Relaxed structures: MgZnO2

Films of MgZnO2 with (100) faces were cut to different thicknesses. Each has the bulk's composition, and bare surfaces. Indices refer to the conventional cell of the ordered crystal (P4/nmm). On the cubic axes of the simpler crystal in which Mg and Zn aren't told apart, (100) is of the type {110}. The in-plane lattice was held at the bulk's, and all atoms relaxed.

MgZnO2 (P4/nmm), relaxed in HSE06:
{"group": "P4/nmm", "origin": 2, "cell": {"a": 2.999, "c": 8.477}, "sites": [["Mg", "2c", 0.25, 0.25, 0.8748], ["O", "2c", 0.25, 0.25, 0.1223], ["O", "2c", 0.25, 0.25, 0.6273], ["Zn", "2c", 0.25, 0.25, 0.3744]]}

MgZnO2 (P4/nmm), relaxed in r2SCAN+rVV10:
{"group": "P4/nmm", "origin": 2, "cell": {"a": 2.99, "c": 8.451}, "sites": [["Mg", "2c", 0.25, 0.25, 0.8744], ["O", "2c", 0.25, 0.25, 0.1225], ["O", "2c", 0.25, 0.25, 0.6269], ["Zn", "2c", 0.25, 0.25, 0.3748]]}

The (100) surface of MgZnO2 (P4/nmm), 4.5 Å film, relaxed in HSE06:
12
Lattice="2.9997 0 0 0 8.4794 0 0 0 16.0016" pbc="T T F"
O 0 5.283 6.536
O 0 1.077 6.559
Zn 0 3.157 6.569
Mg 0 7.424 6.637
Mg 1.5 1.107 8.001
O 1.5 3.146 8.001
Zn 1.5 5.246 8.001
O 1.5 7.476 8.001
O 0 1.077 9.443
Zn 0 3.157 9.433
Mg 0 7.424 9.364
O 0 5.283 9.466

The (100) surface of MgZnO2 (P4/nmm), 4.5 Å film, relaxed in PBEsol:
12
Lattice="3.0015 0 0 0 8.4707 0 0 0 16.0016" pbc="T T F"
O 0 5.266 6.539
O 0 1.086 6.555
Zn 0 3.149 6.559
Mg 0 7.416 6.623
Mg 1.501 1.116 8.001
O 1.501 3.15 8.001
Zn 1.501 5.233 8.001
O 1.501 7.474 8.001
O 0 1.086 9.447
Zn 0 3.149 9.442
Mg 0 7.416 9.379
O 0 5.266 9.462

The (100) surface of MgZnO2 (P4/nmm), 4.5 Å film, relaxed in r2SCAN:
12
Lattice="2.9973 0 0 0 8.4706 0 0 0 16.0016" pbc="T T F"
O 0 5.272 6.539
O 0 1.082 6.561
Zn 0 3.154 6.562
Mg 0 7.414 6.63
Mg 1.499 1.112 8.001
O 1.499 3.146 8.001
Zn 1.499 5.234 8.001
O 1.499 7.471 8.001
O 0 1.082 9.44
Zn 0 3.154 9.44
Mg 0 7.414 9.372
O 0 5.272 9.463

The (100) surface of MgZnO2 (P4/nmm), 4.5 Å film, relaxed in r2SCAN+rVV10:
12
Lattice="2.9905 0 0 0 8.4518 0 0 0 16.0016" pbc="T T F"
O 0 5.259 6.539
O 0 1.08 6.562
Zn 0 3.149 6.561
Mg 0 7.397 6.628
Mg 1.495 1.11 8.001
O 1.495 3.14 8.001
Zn 1.495 5.223 8.001
O 1.495 7.452 8.001
O 0 1.08 9.44
Zn 0 3.149 9.44
Mg 0 7.397 9.374
O 0 5.259 9.463

The (100) surface of MgZnO2 (P4/nmm), 6.0 Å film, relaxed in HSE06:
16
Lattice="2.9997 0 0 0 8.4794 0 0 0 17.5024" pbc="T T F"
O 0 5.289 6.51
O 0 1.062 6.578
Zn 0 3.129 6.634
Mg 0 7.435 6.686
Zn 1.5 5.259 7.825
Mg 1.5 1.088 7.906
O 1.5 3.154 7.981
O 1.5 7.454 7.958
O 0 1.025 9.545
O 0 5.325 9.521
Mg 0 7.391 9.596
Zn 0 3.221 9.677
Mg 1.5 1.044 10.816
Zn 1.5 5.35 10.868
O 1.5 7.417 10.924
O 1.5 3.191 10.993

The (100) surface of MgZnO2 (P4/nmm), 6.0 Å film, relaxed in PBEsol:
16
Lattice="3.0015 0 0 0 8.4707 0 0 0 17.5024" pbc="T T F"
O 0 5.26 6.507
O 0 1.077 6.577
Zn 0 3.132 6.63
Mg 0 7.423 6.668
Zn 1.501 5.245 7.833
Mg 1.501 1.097 7.916
O 1.501 3.155 8.005
O 1.501 7.45 7.952
O 0 5.316 9.497
O 0 1.021 9.55
Mg 0 7.374 9.587
Zn 0 3.226 9.669
Mg 1.501 1.048 10.834
Zn 1.501 5.339 10.872
O 1.501 7.394 10.925
O 1.501 3.211 10.996

The (100) surface of MgZnO2 (P4/nmm), 6.0 Å film, relaxed in r2SCAN:
16
Lattice="2.9973 0 0 0 8.4706 0 0 0 17.5024" pbc="T T F"
O 0 5.268 6.514
O 0 1.072 6.583
Zn 0 3.132 6.628
Mg 0 7.424 6.676
Zn 1.499 5.248 7.839
Mg 1.499 1.092 7.914
O 1.499 3.15 7.998
O 1.499 7.449 7.954
O 0 1.021 9.548
O 0 5.32 9.505
Mg 0 7.379 9.588
Zn 0 3.223 9.663
Mg 1.499 1.046 10.827
Zn 1.499 5.339 10.874
O 1.499 7.399 10.92
O 1.499 3.202 10.988

The (100) surface of MgZnO2 (P4/nmm), 6.0 Å film, relaxed in r2SCAN+rVV10:
16
Lattice="2.9905 0 0 0 8.4518 0 0 0 17.5024" pbc="T T F"
O 0 5.253 6.517
O 0 1.072 6.585
Zn 0 3.129 6.628
Mg 0 7.407 6.673
Zn 1.495 5.237 7.848
Mg 1.495 1.09 7.919
O 1.495 3.143 8.004
O 1.495 7.432 7.957
O 0 1.02 9.545
O 0 5.308 9.498
Mg 0 7.362 9.584
Zn 0 3.215 9.654
Mg 1.495 1.045 10.829
Zn 1.495 5.323 10.874
O 1.495 7.38 10.917
O 1.495 3.199 10.986

The (100) surface of MgZnO2 (P4/nmm), 7.5 Å film, relaxed in HSE06:
20
Lattice="2.9997 0 0 0 8.4794 0 0 0 19.0032" pbc="T T F"
O 0 5.272 6.526
O 0 1.079 6.576
Zn 0 3.139 6.595
Mg 0 7.442 6.672
Zn 1.5 5.27 7.896
Mg 1.5 1.09 7.961
O 1.5 3.152 7.993
O 1.5 7.46 7.97
O 0 1.033 9.502
Zn 0 3.207 9.502
O 0 5.327 9.502
Mg 0 7.403 9.502
Mg 1.5 1.09 11.042
O 1.5 3.152 11.01
O 1.5 7.46 11.034
Zn 1.5 5.27 11.107
Mg 0 7.442 12.331
O 0 1.079 12.427
Zn 0 3.139 12.408
O 0 5.272 12.478

The (100) surface of MgZnO2 (P4/nmm), 7.5 Å film, relaxed in PBEsol:
20
Lattice="3.0015 0 0 0 8.4707 0 0 0 19.0032" pbc="T T F"
O 0 5.246 6.524
O 0 1.092 6.572
Zn 0 3.138 6.585
Mg 0 7.429 6.654
Zn 1.501 5.257 7.899
Mg 1.501 1.099 7.965
O 1.501 3.156 8.007
O 1.501 7.453 7.964
O 0 1.027 9.502
Zn 0 3.211 9.502
O 0 5.323 9.502
Mg 0 7.39 9.502
Mg 1.501 1.099 11.038
O 1.501 3.156 10.996
O 1.501 7.453 11.039
Zn 1.501 5.257 11.104
Mg 0 7.429 12.349
O 0 1.092 12.431
Zn 0 3.138 12.418
O 0 5.246 12.479

The (100) surface of MgZnO2 (P4/nmm), 7.5 Å film, relaxed in r2SCAN:
20
Lattice="2.9973 0 0 0 8.4706 0 0 0 19.0032" pbc="T T F"
O 0 5.255 6.53
O 0 1.086 6.579
Zn 0 3.138 6.588
Mg 0 7.431 6.662
Zn 1.499 5.259 7.903
Mg 1.499 1.094 7.965
O 1.499 3.151 8.003
O 1.499 7.453 7.968
O 0 1.028 9.502
Zn 0 3.206 9.502
O 0 5.324 9.502
Mg 0 7.395 9.502
Mg 1.499 1.094 11.038
O 1.499 3.151 11
O 1.499 7.453 11.036
Zn 1.499 5.259 11.1
Mg 0 7.431 12.341
O 0 1.086 12.424
Zn 0 3.138 12.415
O 0 5.255 12.474

The (100) surface of MgZnO2 (P4/nmm), 7.5 Å film, relaxed in r2SCAN+rVV10:
20
Lattice="2.9905 0 0 0 8.4518 0 0 0 19.0032" pbc="T T F"
O 0 5.243 6.534
O 0 1.084 6.583
Zn 0 3.134 6.59
Mg 0 7.412 6.662
Zn 1.495 5.247 7.911
Mg 1.495 1.092 7.968
O 1.495 3.145 8.007
O 1.495 7.435 7.972
O 0 1.026 9.502
Zn 0 3.196 9.502
O 0 5.313 9.502
Mg 0 7.379 9.502
Mg 1.495 1.092 11.035
O 1.495 3.145 10.996
O 1.495 7.435 11.031
Zn 1.495 5.247 11.092
Mg 0 7.412 12.341
O 0 1.084 12.42
Zn 0 3.134 12.413
O 0 5.243 12.469

The (100) surface of MgZnO2 (P4/nmm), 9.0 Å film, relaxed in HSE06:
24
Lattice="2.9997 0 0 0 8.4794 0 0 0 20.504" pbc="T T F"
O 0 5.275 6.513
O 0 1.071 6.582
Zn 0 3.129 6.612
Mg 0 7.442 6.681
Mg 1.5 1.086 7.947
Zn 1.5 5.265 7.853
O 1.5 3.153 7.991
O 1.5 7.455 7.967
O 0 1.034 9.521
O 0 5.323 9.501
Mg 0 7.408 9.549
Zn 0 3.189 9.565
Zn 1.5 5.291 10.939
Mg 1.5 1.071 10.955
O 1.5 3.157 11.003
O 1.5 7.446 10.983
O 0 1.024 12.537
O 0 5.327 12.513
Mg 0 7.393 12.557
Zn 0 3.215 12.65
Mg 1.5 1.037 13.823
Zn 1.5 5.35 13.892
O 1.5 7.408 13.922
O 1.5 3.204 13.991

The (100) surface of MgZnO2 (P4/nmm), 9.0 Å film, relaxed in PBEsol:
24
Lattice="3.0015 0 0 0 8.4707 0 0 0 20.504" pbc="T T F"
O 0 5.25 6.51
O 0 1.085 6.579
Zn 0 3.13 6.604
Mg 0 7.431 6.662
Zn 1.501 5.251 7.856
Mg 1.501 1.097 7.954
O 1.501 3.158 8.008
O 1.501 7.448 7.96
O 0 1.033 9.521
O 0 5.313 9.496
Mg 0 7.394 9.543
Zn 0 3.191 9.564
Zn 1.501 5.28 10.94
Mg 1.501 1.077 10.961
O 1.501 3.158 11.008
O 1.501 7.438 10.983
O 0 1.023 12.544
O 0 5.313 12.496
Zn 0 3.22 12.648
Mg 0 7.374 12.55
Mg 1.501 1.04 13.842
Zn 1.501 5.341 13.9
O 1.501 7.385 13.925
O 1.501 3.221 13.994

The (100) surface of MgZnO2 (P4/nmm), 9.0 Å film, relaxed in r2SCAN:
24
Lattice="2.9973 0 0 0 8.4706 0 0 0 20.504" pbc="T T F"
O 0 5.258 6.518
O 0 1.079 6.586
Zn 0 3.13 6.605
Mg 0 7.432 6.671
Zn 1.499 5.253 7.864
Mg 1.499 1.091 7.953
O 1.499 3.152 8.004
O 1.499 7.448 7.964
O 0 1.032 9.521
O 0 5.317 9.499
Mg 0 7.398 9.545
Zn 0 3.188 9.561
Zn 1.499 5.283 10.943
Mg 1.499 1.072 10.959
O 1.499 3.154 11.005
O 1.499 7.439 10.983
O 0 1.023 12.54
O 0 5.318 12.5
Zn 0 3.217 12.64
Mg 0 7.38 12.551
Mg 1.499 1.039 13.833
Zn 1.499 5.341 13.899
O 1.499 7.391 13.918
O 1.499 3.213 13.986

The (100) surface of MgZnO2 (P4/nmm), 9.0 Å film, relaxed in r2SCAN+rVV10:
24
Lattice="2.9905 0 0 0 8.4518 0 0 0 20.504" pbc="T T F"
O 0 5.244 6.524
O 0 1.079 6.591
Zn 0 3.127 6.609
Mg 0 7.413 6.672
Zn 1.495 5.242 7.876
Mg 1.495 1.089 7.96
O 1.495 3.146 8.012
O 1.495 7.431 7.971
O 0 1.03 9.523
O 0 5.305 9.499
Mg 0 7.382 9.545
Zn 0 3.18 9.561
Zn 1.495 5.271 10.943
Mg 1.495 1.069 10.959
O 1.495 3.147 11.005
O 1.495 7.422 10.981
O 0 1.021 12.533
O 0 5.306 12.492
Mg 0 7.363 12.544
Zn 0 3.21 12.628
Mg 1.495 1.038 13.832
Zn 1.495 5.325 13.895
O 1.495 7.373 13.913
O 1.495 3.208 13.98
